Relaxed structures: RuGe

One point defect at a time was put into RuGe: Ge vacancy; Ru vacancy. The perfect cell has 32 atoms. Its lattice was held, and the atoms relaxed.

A neutral Ge vacancy in RuGe (P213), 32-atom cell, relaxed in PBE (Quantum ESPRESSO):
{"group": "R3", "cell": {"a": 13.833, "c": 8.471}, "sites": [["Ge", "9b", 0.0252, 0.6349, 0.6358], ["Ge", "9b", 0.0263, 0.1378, 0.6349], ["Ge", "9b", 0.0288, 0.2144, 0.978], ["Ge", "9b", 0.1646, 0.3336, 0.4216], ["Ge", "9b", 0.1869, 0.0515, 0.2938], ["Ru", "3a", 0, 0, 0.3894], ["Ru", "9b", 0.0003, 0.5021, 0.3775], ["Ru", "9b", 0.0381, 0.3338, 0.2108], ["Ru", "9b", 0.0457, 0.8365, 0.2081], ["Ru", "9b", 0.1235, 0.118, 0.8732], ["Ru", "9b", 0.1655, 0.71, 0.2076]]}

A neutral Ru vacancy in RuGe (P213), 32-atom cell, relaxed in PBE (Quantum ESPRESSO):
{"group": "R3", "cell": {"a": 13.833, "c": 8.471}, "sites": [["Ge", "3a", 0, 0, 0.1026], ["Ge", "9b", 0.0026, 0.5027, 0.0865], ["Ge", "9b", 0.0216, 0.6336, 0.6369], ["Ge", "9b", 0.0263, 0.1368, 0.6357], ["Ge", "9b", 0.029, 0.2217, 0.9689], ["Ge", "9b", 0.1815, 0.0469, 0.3056], ["Ru", "9b", 0.0013, 0.3754, 0.8764], ["Ru", "9b", 0.0434, 0.8414, 0.2018], ["Ru", "9b", 0.1246, 0.123, 0.8748], ["Ru", "9b", 0.1652, 0.8315, 0.7099], ["Ru", "9b", 0.1665, 0.7092, 0.21]]}
